Relaxed structures: Mg2Pb5S5Se2

A uniaxial stress strained Mg2Pb5S5Se2 along [010]. Positive strain is tensile. Indices refer to the conventional cell of the ordered crystal (Cm). The atoms and the rest of the lattice relaxed, so that the only stress is the imposed one.

Mg2Pb5S5Se2 (Cm), -1% uniaxial strain along [010], relaxed in r2SCAN (VASP):
{"group": "Cm", "cell": {"a": 18.153, "b": 4.046, "c": 10.108, "beta": 110.78}, "sites": [["Mg", "2a", 0.4145, 0, 0.2287], ["Mg", "2a", 0.4746, 0.5, 0.9537], ["Pb", "2a", 0.0493, 0.5, 0.6583], ["Pb", "2a", 0.1127, 0, 0.3465], ["Pb", "2a", 0.2063, 0.5, 0.1023], ["Pb", "2a", 0.2743, 0, 0.8154], ["Pb", "2a", 0.3462, 0.5, 0.5207], ["S", "2a", 0.0287, 0.5, 0.134], ["S", "2a", 0.2922, 0, 0.3079], ["S", "2a", 0.3477, 0.5, 0.0391], ["S", "2a", 0.4175, 0, 0.7691], ["S", "2a", 0.4782, 0.5, 0.4101], ["Se", "2a", 0.1123, 0, 0.8836], ["Se", "2a", 0.1955, 0.5, 0.5807]]}

Mg2Pb5S5Se2 (Cm), -1% uniaxial strain along [010], relaxed in PBEsol (GPAW):
{"group": "Cm", "cell": {"a": 17.893, "b": 4.013, "c": 10.004, "beta": 111.04}, "sites": [["Mg", "2a", 0.414, 0, 0.2279], ["Mg", "2a", 0.4746, 0.5, 0.9527], ["Pb", "2a", 0.0475, 0.5, 0.6533], ["Pb", "2a", 0.1161, 0, 0.3492], ["Pb", "2a", 0.203, 0.5, 0.1012], ["Pb", "2a", 0.2733, 0, 0.8176], ["Pb", "2a", 0.3467, 0.5, 0.5226], ["S", "2a", 0.0324, 0.5, 0.1347], ["S", "2a", 0.2893, 0, 0.3084], ["S", "2a", 0.349, 0.5, 0.0405], ["S", "2a", 0.4173, 0, 0.767], ["S", "2a", 0.4782, 0.5, 0.4111], ["Se", "2a", 0.1127, 0, 0.8809], ["Se", "2a", 0.1959, 0.5, 0.583]]}

Mg2Pb5S5Se2 (Cm), -2% uniaxial strain along [010], relaxed in r2SCAN (VASP):
{"group": "Cm", "cell": {"a": 18.174, "b": 4.005, "c": 10.148, "beta": 110.65}, "sites": [["Mg", "2a", 0.4143, 0, 0.2284], ["Mg", "2a", 0.4748, 0.5, 0.9534], ["Pb", "2a", 0.0494, 0.5, 0.6581], ["Pb", "2a", 0.1124, 0, 0.3462], ["Pb", "2a", 0.2063, 0.5, 0.1023], ["Pb", "2a", 0.2745, 0, 0.8156], ["Pb", "2a", 0.346, 0.5, 0.5207], ["S", "2a", 0.0286, 0.5, 0.1335], ["S", "2a", 0.292, 0, 0.3082], ["S", "2a", 0.3476, 0.5, 0.04], ["S", "2a", 0.4178, 0, 0.7699], ["S", "2a", 0.4781, 0.5, 0.4095], ["Se", "2a", 0.1127, 0, 0.8832], ["Se", "2a", 0.1955, 0.5, 0.5809]]}

Mg2Pb5S5Se2 (Cm), -2% uniaxial strain along [010], relaxed in PBEsol (GPAW):
{"group": "Cm", "cell": {"a": 17.91, "b": 3.972, "c": 10.046, "beta": 110.88}, "sites": [["Mg", "2a", 0.4139, 0, 0.2278], ["Mg", "2a", 0.4747, 0.5, 0.9526], ["Pb", "2a", 0.0476, 0.5, 0.6532], ["Pb", "2a", 0.1159, 0, 0.349], ["Pb", "2a", 0.203, 0.5, 0.1012], ["Pb", "2a", 0.2735, 0, 0.8178], ["Pb", "2a", 0.3466, 0.5, 0.5226], ["S", "2a", 0.0324, 0.5, 0.1343], ["S", "2a", 0.2891, 0, 0.3086], ["S", "2a", 0.3489, 0.5, 0.0411], ["S", "2a", 0.4175, 0, 0.7675], ["S", "2a", 0.478, 0.5, 0.4106], ["Se", "2a", 0.113, 0, 0.8805], ["Se", "2a", 0.1959, 0.5, 0.5831]]}

Mg2Pb5S5Se2 (Cm), -3% uniaxial strain along [010], relaxed in r2SCAN (VASP):
{"group": "Cm", "cell": {"a": 18.194, "b": 3.965, "c": 10.189, "beta": 110.51}, "sites": [["Mg", "2a", 0.4141, 0, 0.2281], ["Mg", "2a", 0.4751, 0.5, 0.9532], ["Pb", "2a", 0.0495, 0.5, 0.6579], ["Pb", "2a", 0.1122, 0, 0.3459], ["Pb", "2a", 0.2063, 0.5, 0.1024], ["Pb", "2a", 0.2747, 0, 0.8159], ["Pb", "2a", 0.3459, 0.5, 0.5207], ["S", "2a", 0.0285, 0.5, 0.133], ["S", "2a", 0.2919, 0, 0.3086], ["S", "2a", 0.3474, 0.5, 0.0408], ["S", "2a", 0.4181, 0, 0.7707], ["S", "2a", 0.4779, 0.5, 0.4088], ["Se", "2a", 0.1131, 0, 0.8829], ["Se", "2a", 0.1955, 0.5, 0.581]]}

Mg2Pb5S5Se2 (Cm), -3% uniaxial strain along [010], relaxed in PBEsol (GPAW):
{"group": "Cm", "cell": {"a": 17.925, "b": 3.932, "c": 10.088, "beta": 110.72}, "sites": [["Mg", "2a", 0.4138, 0, 0.2277], ["Mg", "2a", 0.4749, 0.5, 0.9525], ["Pb", "2a", 0.0477, 0.5, 0.6531], ["Pb", "2a", 0.1157, 0, 0.3488], ["Pb", "2a", 0.203, 0.5, 0.1012], ["Pb", "2a", 0.2736, 0, 0.8181], ["Pb", "2a", 0.3464, 0.5, 0.5227], ["S", "2a", 0.0324, 0.5, 0.1339], ["S", "2a", 0.2889, 0, 0.3089], ["S", "2a", 0.3488, 0.5, 0.0416], ["S", "2a", 0.4178, 0, 0.7681], ["S", "2a", 0.4779, 0.5, 0.4101], ["Se", "2a", 0.1134, 0, 0.8802], ["Se", "2a", 0.1959, 0.5, 0.5831]]}

Mg2Pb5S5Se2 (Cm), -3% uniaxial strain along [010], other dimensions held, relaxed in r2SCAN (VASP):
{"group": "Cm", "cell": {"a": 18.135, "b": 3.965, "c": 10.067, "beta": 110.9}, "sites": [["Mg", "2a", 0.4141, 0, 0.2279], ["Mg", "2a", 0.4747, 0.5, 0.9529], ["Pb", "2a", 0.0487, 0.5, 0.6554], ["Pb", "2a", 0.1135, 0, 0.3456], ["Pb", "2a", 0.2054, 0.5, 0.1031], ["Pb", "2a", 0.2739, 0, 0.8168], ["Pb", "2a", 0.3467, 0.5, 0.5229], ["S", "2a", 0.0286, 0.5, 0.1324], ["S", "2a", 0.2922, 0, 0.3092], ["S", "2a", 0.3476, 0.5, 0.0413], ["S", "2a", 0.4177, 0, 0.77], ["S", "2a", 0.4785, 0.5, 0.4091], ["Se", "2a", 0.1129, 0, 0.8827], ["Se", "2a", 0.1955, 0.5, 0.5807]]}

Mg2Pb5S5Se2 (Cm), -3% uniaxial strain along [010], other dimensions held, relaxed in PBEsol (GPAW):
{"group": "Cm", "cell": {"a": 17.875, "b": 3.932, "c": 9.964, "beta": 111.18}, "sites": [["Mg", "2a", 0.4138, 0, 0.2276], ["Mg", "2a", 0.4745, 0.5, 0.9523], ["Pb", "2a", 0.0471, 0.5, 0.6511], ["Pb", "2a", 0.1168, 0, 0.348], ["Pb", "2a", 0.2024, 0.5, 0.1021], ["Pb", "2a", 0.2729, 0, 0.8188], ["Pb", "2a", 0.3473, 0.5, 0.5247], ["S", "2a", 0.032, 0.5, 0.1331], ["S", "2a", 0.2895, 0, 0.3096], ["S", "2a", 0.3486, 0.5, 0.0422], ["S", "2a", 0.4174, 0, 0.7679], ["S", "2a", 0.4785, 0.5, 0.4098], ["Se", "2a", 0.1131, 0, 0.8801], ["Se", "2a", 0.1959, 0.5, 0.5827]]}
